Relaxed structures: CrCl2

Biaxial strain was applied to CrCl2 in the (001) plane. Positive strain is tensile. The atoms and the rest of the lattice relaxed, so that the only stress is the imposed one.

CrCl2 (Pnn2), spin-polarized, relaxed in PBEsol (Quantum ESPRESSO):
{"group": "Pnn2", "cell": {"a": 5.943, "b": 6.452, "c": 3.365}, "sites": [["Cl", "4c", 0.2207, 0.8483, 0.5013], ["Cr", "2a", 0, 0, 0.9973]]}

CrCl2 (Pnn2), -0.8% biaxial strain in the (001) plane, spin-polarized, relaxed in PBEsol (Quantum ESPRESSO):
{"group": "Pnn2", "cell": {"a": 5.896, "b": 6.401, "c": 3.374}, "sites": [["Cl", "4c", 0.2227, 0.8478, 0.5015], ["Cr", "2a", 0, 0, 0.9971]]}

CrCl2 (Pnn2), -1.6% biaxial strain in the (001) plane, spin-polarized, relaxed in PBEsol (Quantum ESPRESSO):
{"group": "Pnn2", "cell": {"a": 5.849, "b": 6.349, "c": 3.387}, "sites": [["Cl", "4c", 0.2242, 0.847, 0.5016], ["Cr", "2a", 0, 0, 0.9967]]}

CrCl2 (Pnn2), -2.4% biaxial strain in the (001) plane, spin-polarized, relaxed in PBEsol (Quantum ESPRESSO):
{"group": "Pnn2", "cell": {"a": 5.801, "b": 6.298, "c": 3.4}, "sites": [["Cl", "4c", 0.2259, 0.8461, 0.5018], ["Cr", "2a", 0, 0, 0.9963]]}

CrCl2 (Pnn2), -2.4% biaxial strain in the (001) plane, other dimensions held, spin-polarized, relaxed in PBEsol (Quantum ESPRESSO):
{"group": "Pnn2", "cell": {"a": 5.801, "b": 6.298, "c": 3.365}, "sites": [["Cl", "4c", 0.2289, 0.8473, 0.5018], ["Cr", "2a", 0, 0, 0.9965]]}
